K2Bi2O2SSe (P4mm)

This crystal was derived from Ag2Bi2O2SSe (P4mm) by replacing Ag by K.

Method
The geometry is from r2SCAN+D3(BJ) (our DFT code, 500 eV cutoff) under symmetry constraints. Single-point runs followed with the hybrid HSE06+D3(BJ) (VASP) and the hybrid HISS+SOC (our DFT code). Values from rVV10 (our DFT code) follow a separate relaxation.

Computing times, on virtual CPUs of a shared AMD EPYC server
Method | k-points | One run
r2SCAN+D3(BJ) (our DFT code) | 9×9×4 | 74 s on 1 CPU
rVV10 (our DFT code) | 9×9×4 | 52 s on 1 CPU
r2SCAN (our DFT code) | 9×9×4 | 50 s on 1 CPU
HISS+SOC (our DFT code) | 5×5×2 | 3.2 min on 4 CPUs
HSE06+D3(BJ) (VASP) | 4×4×2 | not given
One run is the wall time to compute the 8-atom cell from scratch, at fixed geometry with those k-points, plus any analysis of its bands, orbitals and charges, which differs between methods. Semilocal runs correct the energies, forces and stresses of HSE06+D3(BJ) (VASP) for a coarse k-mesh, and a single run's time leaves them out.

A machine-learned potential finds that this structure, once disturbed, distorts and gains at least 117 meV per atom. The formation energy's elemental references include the S8 molecule. HISS is a doubly range-separated hybrid on PBE, with exact exchange only at middle range. The HSE06+D3(BJ) k-mesh is coarse, which can put its gap about 0.05 eV off.

Properties
Property | r2SCAN+D3(BJ) | HSE06+D3(BJ) | rVV10 | HISS+SOC
Band gap (eV) | 0.92 | 1.33 | 0.48 | 1.40
Formation energy (eV/atom) | −0.950 | n/a | −0.925 | n/a
Volume per atom (Å³) | 21.01 | n/a | 22.13 | n/a
Harmonic-mean electron mass (m_e) | 0.263 | 0.268 | 0.236 | n/a
Harmonic-mean hole mass (m_e) | 1.06 | 0.95 | 1.04 | n/a
Highest TO phonon at Γ (cm⁻¹) | 434 | n/a | 393 | n/a

In r2SCAN+D3(BJ) the gap is indirect; the valence edge is mainly Se p; the conduction edge is mainly Bi p.

Stability
At 0 K, r2SCAN+D3(BJ) finds it unstable, with imaginary vibration at the zone centre (down to 58i cm⁻¹).

Structure
The crystal is tetragonal (P4mm). Its primitive cell in fractional coordinates:
a, b, c = 4.123, 4.123, 9.888 Å; α, β, γ = 90°, 90°, 90°
O 0.5 0 0.4869
O 0 0.5 0.4869
S 0.5 0.5 0.2149
Se 0 0 0.766
K 0.5 0 0.9994
K 0 0.5 0.9994
Bi 0 0 0.3718
Bi 0.5 0.5 0.6046

Bi has 4 O at 2.35 to 2.37 Å.